Relaxed structures: Ca6AuMg

Films of Ca6AuMg were cut with (010) or (100) faces. Each has the bulk's composition, and bare surfaces. Indices refer to the conventional cell of the ordered crystal (C2/m). The in-plane lattice was held at the bulk's, and all atoms relaxed.

The (010) surface of Ca6AuMg (C2/m), 8.7 Å film, relaxed in PBE (GPAW):
24
Lattice="8.1356 -0.0009 0 -4.0026 11.7854 0 0 0 18.8007" pbc="T T F"
Ca 3.963 3.668 6.133
Ca 0.17 8.117 6.133
Ca 0.164 3.524 6.308
Ca 3.969 8.26 6.308
Ca 5.954 0.095 6.844
Ca -1.821 11.689 6.844
Au 2.066 5.892 6.968
Mg -2.001 5.893 7.193
Mg 0 0 9.4
Au 4.068 0 9.4
Ca 2.248 2.531 9.4
Ca 6.039 2.798 9.4
Ca 0.325 5.83 9.4
Ca 3.808 5.954 9.4
Ca -1.906 8.987 9.4
Ca 1.885 9.253 9.4
Mg -2.001 5.893 11.607
Au 2.066 5.892 11.832
Ca 5.954 0.095 11.957
Ca -1.821 11.689 11.957
Ca 0.164 3.524 12.493
Ca 3.969 8.26 12.493
Ca 3.963 3.668 12.667
Ca 0.17 8.117 12.667
